Relaxed structures: CoPtNi2Si4

A uniaxial stress strained CoPtNi2Si4 along [100]. Positive strain is tensile. Indices refer to the conventional cell of the ordered crystal (Pm). The atoms and the rest of the lattice relaxed, so that the only stress is the imposed one.

CoPtNi2Si4 (Pm), relaxed in r2SCAN (VASP):
{"group": "Pm", "cell": {"a": 5.207, "b": 3.361, "c": 5.758, "beta": 90.36}, "sites": [["Co", "1a", 0.4952, 0, 0.9414], ["Ni", "1b", 0.0025, 0.5, 0.4494], ["Ni", "1b", 0.5096, 0.5, 0.5565], ["Pt", "1a", 0.9949, 0, 0.0604], ["Si", "1a", 0.3317, 0, 0.3365], ["Si", "1a", 0.8087, 0, 0.6636], ["Si", "1b", 0.1972, 0.5, 0.8189], ["Si", "1b", 0.6602, 0.5, 0.1733]]}

CoPtNi2Si4 (Pm), -2% uniaxial strain along [100], relaxed in r2SCAN (VASP):
{"group": "Pm", "cell": {"a": 5.104, "b": 3.402, "c": 5.763, "beta": 90.35}, "sites": [["Co", "1a", 0.4944, 0, 0.9422], ["Ni", "1b", 0.0041, 0.5, 0.449], ["Ni", "1b", 0.5105, 0.5, 0.5561], ["Pt", "1a", 0.9941, 0, 0.0592], ["Si", "1a", 0.3316, 0, 0.3394], ["Si", "1a", 0.8092, 0, 0.6613], ["Si", "1b", 0.197, 0.5, 0.8211], ["Si", "1b", 0.6591, 0.5, 0.1718]]}

CoPtNi2Si4 (Pm), -2% uniaxial strain along [100], relaxed in PBEsol (VASP):
{"group": "Pm", "cell": {"a": 5.096, "b": 3.405, "c": 5.719, "beta": 90.35}, "sites": [["Co", "1a", 0.4931, 0, 0.9403], ["Ni", "1b", 0.0056, 0.5, 0.4466], ["Ni", "1b", 0.5124, 0.5, 0.5573], ["Pt", "1a", 0.9925, 0, 0.0612], ["Si", "1a", 0.3303, 0, 0.3433], ["Si", "1a", 0.8102, 0, 0.6591], ["Si", "1b", 0.1973, 0.5, 0.8231], ["Si", "1b", 0.6586, 0.5, 0.169]]}

CoPtNi2Si4 (Pm), -1% uniaxial strain along [100], relaxed in r2SCAN (VASP):
{"group": "Pm", "cell": {"a": 5.156, "b": 3.382, "c": 5.759, "beta": 90.36}, "sites": [["Co", "1a", 0.4948, 0, 0.9418], ["Ni", "1b", 0.0034, 0.5, 0.4492], ["Ni", "1b", 0.51, 0.5, 0.5563], ["Pt", "1a", 0.9945, 0, 0.0598], ["Si", "1a", 0.3317, 0, 0.3379], ["Si", "1a", 0.8089, 0, 0.6624], ["Si", "1b", 0.197, 0.5, 0.82], ["Si", "1b", 0.6597, 0.5, 0.1726]]}

CoPtNi2Si4 (Pm), -1% uniaxial strain along [100], relaxed in PBEsol (VASP):
{"group": "Pm", "cell": {"a": 5.148, "b": 3.382, "c": 5.72, "beta": 90.35}, "sites": [["Co", "1a", 0.4935, 0, 0.94], ["Ni", "1b", 0.0049, 0.5, 0.4469], ["Ni", "1b", 0.512, 0.5, 0.5575], ["Pt", "1a", 0.9929, 0, 0.0617], ["Si", "1a", 0.3302, 0, 0.3416], ["Si", "1a", 0.8099, 0, 0.6605], ["Si", "1b", 0.1974, 0.5, 0.8217], ["Si", "1b", 0.6593, 0.5, 0.17]]}

CoPtNi2Si4 (Pm), +1% uniaxial strain along [100], relaxed in r2SCAN (VASP):
{"group": "Pm", "cell": {"a": 5.26, "b": 3.337, "c": 5.758, "beta": 90.37}, "sites": [["Co", "1a", 0.4955, 0, 0.9407], ["Ni", "1b", 0.0017, 0.5, 0.4496], ["Ni", "1b", 0.5093, 0.5, 0.5569], ["Pt", "1a", 0.9952, 0, 0.0612], ["Si", "1a", 0.3317, 0, 0.3349], ["Si", "1a", 0.8086, 0, 0.665], ["Si", "1b", 0.1973, 0.5, 0.8175], ["Si", "1b", 0.6607, 0.5, 0.1742]]}

CoPtNi2Si4 (Pm), +1% uniaxial strain along [100], relaxed in PBEsol (VASP):
{"group": "Pm", "cell": {"a": 5.252, "b": 3.329, "c": 5.726, "beta": 90.36}, "sites": [["Co", "1a", 0.4941, 0, 0.939], ["Ni", "1b", 0.0035, 0.5, 0.4474], ["Ni", "1b", 0.5113, 0.5, 0.558], ["Pt", "1a", 0.9934, 0, 0.0628], ["Si", "1a", 0.3297, 0, 0.3382], ["Si", "1a", 0.8095, 0, 0.6636], ["Si", "1b", 0.1979, 0.5, 0.8188], ["Si", "1b", 0.6606, 0.5, 0.1723]]}

CoPtNi2Si4 (Pm), +2% uniaxial strain along [100], relaxed in r2SCAN (VASP):
{"group": "Pm", "cell": {"a": 5.312, "b": 3.307, "c": 5.763, "beta": 90.37}, "sites": [["Co", "1a", 0.4959, 0, 0.9399], ["Ni", "1b", 0.0011, 0.5, 0.4499], ["Ni", "1b", 0.509, 0.5, 0.5571], ["Pt", "1a", 0.9955, 0, 0.0619], ["Si", "1a", 0.3312, 0, 0.3334], ["Si", "1a", 0.8086, 0, 0.6665], ["Si", "1b", 0.1973, 0.5, 0.8159], ["Si", "1b", 0.6613, 0.5, 0.1753]]}

CoPtNi2Si4 (Pm), +2% uniaxial strain along [100], relaxed in PBEsol (VASP):
{"group": "Pm", "cell": {"a": 5.304, "b": 3.297, "c": 5.735, "beta": 90.36}, "sites": [["Co", "1a", 0.4945, 0, 0.9383], ["Ni", "1b", 0.0029, 0.5, 0.4478], ["Ni", "1b", 0.5111, 0.5, 0.5581], ["Pt", "1a", 0.9937, 0, 0.0634], ["Si", "1a", 0.3291, 0, 0.3363], ["Si", "1a", 0.8094, 0, 0.6653], ["Si", "1b", 0.198, 0.5, 0.817], ["Si", "1b", 0.6613, 0.5, 0.1738]]}

CoPtNi2Si4 (Pm), +2% uniaxial strain along [100], other dimensions held, relaxed in r2SCAN (VASP):
{"group": "Pm", "cell": {"a": 5.312, "b": 3.361, "c": 5.759, "beta": 90.37}, "sites": [["Co", "1a", 0.4962, 0, 0.9408], ["Ni", "1b", 0.0004, 0.5, 0.4503], ["Ni", "1b", 0.5083, 0.5, 0.5567], ["Pt", "1a", 0.996, 0, 0.0612], ["Si", "1a", 0.3321, 0, 0.3342], ["Si", "1a", 0.8078, 0, 0.6649], ["Si", "1b", 0.1974, 0.5, 0.8183], ["Si", "1b", 0.6617, 0.5, 0.1736]]}

CoPtNi2Si4 (Pm), +2% uniaxial strain along [100], other dimensions held, relaxed in PBEsol (VASP):
{"group": "Pm", "cell": {"a": 5.304, "b": 3.358, "c": 5.721, "beta": 90.36}, "sites": [["Co", "1a", 0.4947, 0, 0.9391], ["Ni", "1b", 0.0025, 0.5, 0.4479], ["Ni", "1b", 0.5105, 0.5, 0.5579], ["Pt", "1a", 0.994, 0, 0.0629], ["Si", "1a", 0.33, 0, 0.3378], ["Si", "1a", 0.8086, 0, 0.6631], ["Si", "1b", 0.1982, 0.5, 0.8199], ["Si", "1b", 0.6616, 0.5, 0.1714]]}
